Relaxed structures: ScAlN2

Biaxial strain was applied to ScAlN2 in the (0001) plane. Positive strain is tensile. Indices refer to the conventional cell of the ordered crystal (R-3m). On the cubic axes of the simpler crystal in which Al and Sc aren't told apart, (0001) is of the type {111}. The atoms and the rest of the lattice relaxed, so that the only stress is the imposed one.

ScAlN2 (R-3m), relaxed in r2SCAN-L (VASP):
{"group": "R-3m", "cell": {"a": 3.028, "c": 29.617}, "sites": [["Al", "6c", 0, 0, 0.3724], ["N", "3a", 0, 0, 0], ["N", "3b", 0, 0, 0.5], ["N", "6c", 0, 0, 0.2565], ["Sc", "6c", 0, 0, 0.1218]]}

ScAlN2 (R-3m), +1% biaxial strain in the (0001) plane, relaxed in r2SCAN (VASP):
{"group": "R-3m", "cell": {"a": 3.063, "c": 29.596}, "sites": [["Al", "6c", 0, 0, 0.3724], ["N", "3a", 0, 0, 0], ["N", "3b", 0, 0, 0.5], ["N", "6c", 0, 0, 0.2564], ["Sc", "6c", 0, 0, 0.1218]]}

ScAlN2 (R-3m), +1% biaxial strain in the (0001) plane, relaxed in PBEsol (Quantum ESPRESSO):
{"group": "R-3m", "cell": {"a": 3.053, "c": 29.436}, "sites": [["Al", "6c", 0, 0, 0.3728], ["N", "3a", 0, 0, 0], ["N", "3b", 0, 0, 0.5], ["N", "6c", 0, 0, 0.2557], ["Sc", "6c", 0, 0, 0.1221]]}

ScAlN2 (R-3m), +1% biaxial strain in the (0001) plane, relaxed in r2SCAN-L (VASP):
{"group": "R-3m", "cell": {"a": 3.058, "c": 29.52}, "sites": [["Al", "6c", 0, 0, 0.3724], ["N", "3a", 0, 0, 0], ["N", "3b", 0, 0, 0.5], ["N", "6c", 0, 0, 0.2564], ["Sc", "6c", 0, 0, 0.1218]]}

ScAlN2 (R-3m), +2% biaxial strain in the (0001) plane, relaxed in r2SCAN (VASP):
{"group": "R-3m", "cell": {"a": 3.093, "c": 29.502}, "sites": [["Al", "6c", 0, 0, 0.3725], ["N", "3a", 0, 0, 0], ["N", "3b", 0, 0, 0.5], ["N", "6c", 0, 0, 0.2563], ["Sc", "6c", 0, 0, 0.1219]]}

ScAlN2 (R-3m), +2% biaxial strain in the (0001) plane, relaxed in PBEsol (Quantum ESPRESSO):
{"group": "R-3m", "cell": {"a": 3.084, "c": 29.333}, "sites": [["Al", "6c", 0, 0, 0.3728], ["N", "3a", 0, 0, 0], ["N", "3b", 0, 0, 0.5], ["N", "6c", 0, 0, 0.2556], ["Sc", "6c", 0, 0, 0.1221]]}

ScAlN2 (R-3m), +2% biaxial strain in the (0001) plane, relaxed in r2SCAN-L (VASP):
{"group": "R-3m", "cell": {"a": 3.089, "c": 29.423}, "sites": [["Al", "6c", 0, 0, 0.3725], ["N", "3a", 0, 0, 0], ["N", "3b", 0, 0, 0.5], ["N", "6c", 0, 0, 0.2563], ["Sc", "6c", 0, 0, 0.1219]]}

ScAlN2 (R-3m), +3% biaxial strain in the (0001) plane, relaxed in r2SCAN (VASP):
{"group": "R-3m", "cell": {"a": 3.123, "c": 29.409}, "sites": [["Al", "6c", 0, 0, 0.3725], ["N", "3a", 0, 0, 0], ["N", "3b", 0, 0, 0.5], ["N", "6c", 0, 0, 0.2561], ["Sc", "6c", 0, 0, 0.1219]]}

ScAlN2 (R-3m), +3% biaxial strain in the (0001) plane, relaxed in PBEsol (Quantum ESPRESSO):
{"group": "R-3m", "cell": {"a": 3.114, "c": 29.231}, "sites": [["Al", "6c", 0, 0, 0.3729], ["N", "3a", 0, 0, 0], ["N", "3b", 0, 0, 0.5], ["N", "6c", 0, 0, 0.2555], ["Sc", "6c", 0, 0, 0.1222]]}

ScAlN2 (R-3m), +3% biaxial strain in the (0001) plane, relaxed in r2SCAN-L (VASP):
{"group": "R-3m", "cell": {"a": 3.119, "c": 29.326}, "sites": [["Al", "6c", 0, 0, 0.3726], ["N", "3a", 0, 0, 0], ["N", "3b", 0, 0, 0.5], ["N", "6c", 0, 0, 0.2562], ["Sc", "6c", 0, 0, 0.1219]]}

ScAlN2 (R-3m), +3% biaxial strain in the (0001) plane, other dimensions held, relaxed in r2SCAN (VASP):
{"group": "R-3m", "cell": {"a": 3.123, "c": 29.69}, "sites": [["Al", "6c", 0, 0, 0.3726], ["N", "3a", 0, 0, 0], ["N", "3b", 0, 0, 0.5], ["N", "6c", 0, 0, 0.2561], ["Sc", "6c", 0, 0, 0.1219]]}

ScAlN2 (R-3m), +3% biaxial strain in the (0001) plane, other dimensions held, relaxed in PBEsol (Quantum ESPRESSO):
{"group": "R-3m", "cell": {"a": 3.114, "c": 29.538}, "sites": [["Al", "6c", 0, 0, 0.3729], ["N", "3a", 0, 0, 0], ["N", "3b", 0, 0, 0.5], ["N", "6c", 0, 0, 0.2555], ["Sc", "6c", 0, 0, 0.1222]]}

ScAlN2 (R-3m), +3% biaxial strain in the (0001) plane, other dimensions held, relaxed in r2SCAN-L (VASP):
{"group": "R-3m", "cell": {"a": 3.119, "c": 29.617}, "sites": [["Al", "6c", 0, 0, 0.3726], ["N", "3a", 0, 0, 0], ["N", "3b", 0, 0, 0.5], ["N", "6c", 0, 0, 0.2561], ["Sc", "6c", 0, 0, 0.1219]]}
